Relaxed structures: Mg2PCl

In Mg2PCl, one Cl atom in 8 was replaced by O or S. All runs used one cell of 32 atoms, in which the atoms and the lattice relaxed.

O substituting for Cl in Mg2PCl (P-6m2), 1 in 8, spin-polarized, relaxed in PBEsol (VASP):
{"group": "P-6m2", "cell": {"a": 8.863, "c": 10.286}, "sites": [["Cl", "1b", 0, 0, 0.5], ["Cl", "3j", 0.0116, 0.5058, 0], ["Cl", "3k", 0.5071, 0.0141, 0.5], ["Mg", "1c", "1/3", "2/3", 0], ["Mg", "1d", "1/3", "2/3", 0.5], ["Mg", "2g", 0, 0, 0.2202], ["Mg", "3j", 0.2682, 0.1341, 0], ["Mg", "3k", 0.3237, 0.1619, 0.5], ["Mg", "6n", 0.501, 0.002, 0.245], ["O", "1a", 0, 0, 0], ["P", "2h", "1/3", "2/3", 0.256], ["P", "6n", 0.3308, 0.1654, 0.247]]}

S substituting for Cl in Mg2PCl (P-6m2), 1 in 8, spin-polarized, relaxed in PBEsol (VASP):
{"group": "P-6m2", "cell": {"a": 8.917, "c": 10.424}, "sites": [["Cl", "1b", 0, 0, 0.5], ["Cl", "3j", 0.5033, 0.0067, 0], ["Cl", "3k", 0.0091, 0.5046, 0.5], ["Mg", "1c", "1/3", "2/3", 0], ["Mg", "1d", "1/3", "2/3", 0.5], ["Mg", "2g", 0, 0, 0.2403], ["Mg", "3j", 0.3178, 0.1589, 0], ["Mg", "3k", 0.3312, 0.1656, 0.5], ["Mg", "6n", 0.0006, 0.5003, 0.2494], ["P", "2h", "1/3", "2/3", 0.2471], ["P", "6n", 0.3369, 0.1684, 0.2541], ["S", "1a", 0, 0, 0]]}
